Relaxed structures: YPt2Al

Films of YPt2Al with (10-10) faces were cut to different thicknesses. Each has the bulk's composition, and bare surfaces. Indices refer to the conventional cell of the ordered crystal (P63/mmc). The in-plane lattice was held at the bulk's, and all atoms relaxed.

The (10-10) surface of YPt2Al (P63/mmc), 3.7 Å film, relaxed in r2SCAN (VASP):
8
Lattice="4.3115 0 0 0 9.2614 0 0 0 15.4843" pbc="T T F"
Y 0 2.315 6.475
Pt 0 5.603 6.74
Pt 0 8.289 6.74
Al 2.156 0 7.742
Al 2.156 4.631 7.742
Pt 0 0.972 8.744
Pt 0 3.659 8.744
Y 0 6.946 9.01

The (10-10) surface of YPt2Al (P63/mmc), 3.7 Å film, relaxed in PBEsol (VASP):
8
Lattice="4.3029 0 0 0 9.0903 0 0 0 15.4843" pbc="T T F"
Y 0 2.273 6.491
Pt 0 5.49 6.723
Pt 0 8.146 6.723
Al 2.151 0 7.742
Al 2.151 4.545 7.742
Pt 0 0.945 8.761
Pt 0 3.6 8.761
Y 0 6.818 8.993

The (10-10) surface of YPt2Al (P63/mmc), 7.5 Å film, relaxed in r2SCAN (VASP):
16
Lattice="4.3115 0 0 0 9.2614 0 0 0 19.2107" pbc="T T F"
Pt 0 5.597 6.643
Pt 0 8.295 6.643
Y 0 2.315 6.691
Al 2.156 4.804 7.679
Al 2.156 9.088 7.679
Pt 0 0.712 8.949
Pt 0 3.919 8.949
Y 0 6.946 9.106
Y 2.156 2.315 10.105
Pt 2.156 5.342 10.262
Pt 2.156 8.55 10.262
Al 0 0.174 11.532
Al 0 4.457 11.532
Y 2.156 6.946 12.519
Pt 2.156 0.966 12.568
Pt 2.156 3.665 12.568

The (10-10) surface of YPt2Al (P63/mmc), 7.5 Å film, relaxed in PBEsol (VASP):
16
Lattice="4.3029 0 0 0 9.0903 0 0 0 19.2107" pbc="T T F"
Pt 0 5.48 6.647
Pt 0 8.155 6.647
Y 0 2.273 6.681
Al 2.151 4.718 7.687
Al 2.151 8.918 7.687
Pt 0 0.723 8.955
Pt 0 3.822 8.955
Y 0 6.818 9.094
Y 2.151 2.273 10.117
Pt 2.151 5.268 10.256
Pt 2.151 8.367 10.256
Al 0 0.173 11.524
Al 0 4.372 11.524
Y 2.151 6.818 12.53
Pt 2.151 0.935 12.563
Pt 2.151 3.61 12.563
